Crystal record: Sn2Si2CGe3 (Cmm2)

The starting structure is that of SiGe (F-43m), with 1/2 of the Si replaced by Sn and 1/4 of the Ge replaced by C in one ordered arrangement.

The geometry is from LDA (GPAW, 550 eV cutoff) under symmetry constraints. Values from the machine-learned potential SevenNet-l3i5 follow a separate relaxation.

Computing times, on virtual CPUs of a shared server
Method | k-points | One run
LDA (GPAW) | 5×5×6 | 3.9 min on 8 CPUs
r2SCAN (VASP) | 5×5×6 | not given
SevenNet-l3i5 | n/a | under 1 s on 1 CPU
One run is the wall time to compute the 16-atom cell from scratch, at fixed geometry with those k-points, plus any analysis of its bands, orbitals and charges, which differs between methods.

The density of states is a broadened average over interpolated bands, and can be 20% or more from the value at the Fermi level itself. The formation energy's elemental references include diamond-cubic C.

{"space_group": "Cmm2 (No. 35)", "abc_angstrom": [7.782, 15.487, 5.511], "angles": [90, 90, 90], "sites": [["C", "2a", 0, 0, 0.6961], ["C", "2b", 0, 0.5, 0.7477], ["Si", "4c", 0.25, 0.25, 0.0237], ["Si", "4e", 0, 0.1067, 0.5237], ["Ge", "8f", 0.2338, 0.1225, 0.2519], ["Ge", "4e", 0, 0.2405, 0.7714], ["Sn", "4d", 0.2446, 0, 0.9352], ["Sn", "4e", 0, 0.3852, 0.5203]]}

At 0 K, SevenNet-l3i5 finds no imaginary vibration in a supercell of 32 atoms. In LDA it is unstable against its elements.

Property | Method and value
Formation energy (eV/atom) | LDA gives 0.257, SevenNet-l3i5 gives 0.242
Volume per atom (Å³) | LDA gives 20.75, SevenNet-l3i5 gives 21.97
Bulk modulus (GPa) | SevenNet-l3i5 gives 69
Density of states within 0.4 eV of E_F (states/eV per atom) | LDA gives 0.06

It has no band gap in LDA.